Relaxed structures: MnPSe3

Hydrostatic pressure was applied to MnPSe3. The atoms and the lattice relaxed at each pressure.

MnPSe3 (R-3), spin-polarized, relaxed in LDA (GPAW):
{"group": "R-3", "cell": {"a": 6.207, "c": 18.894}, "sites": [["Mn", "6c", 0, 0, 0.1666], ["P", "6c", 0, 0, 0.4417], ["Se", "18f", 0.0003, 0.3467, 0.5855]]}

MnPSe3 (R-3), at 2 GPa, spin-polarized, relaxed in rev-vdW-DF2 (VASP):
{"group": "R-3", "cell": {"a": 6.274, "c": 18.931}, "sites": [["Mn", "6c", 0, 0, 0.1675], ["P", "6c", 0, 0, 0.4413], ["Se", "18f", 0.0027, 0.344, 0.5884]]}

MnPSe3 (started in R-3), at 4 GPa, spin-polarized, relaxed in rev-vdW-DF2 (VASP):
{"group": "R3", "cell": {"a": 6.219, "c": 18.45}, "sites": [["Mn", "3a", 0, 0, 0.1672], ["Mn", "3a", 0, 0, 0.8328], ["P", "3a", 0, 0, 0.4401], ["P", "3a", 0, 0, 0.56], ["Se", "9b", 0.0022, 0.6559, 0.5901], ["Se", "9b", 0.013, 0.3355, 0.7432]]}

MnPSe3 (R-3), at 8 GPa, spin-polarized, relaxed in rev-vdW-DF2 (VASP):
{"group": "R-3", "cell": {"a": 6.129, "c": 17.73}, "sites": [["Mn", "6c", 0, 0, 0.1661], ["P", "6c", 0, 0, 0.4382], ["Se", "18f", 0.0003, 0.6495, 0.408]]}
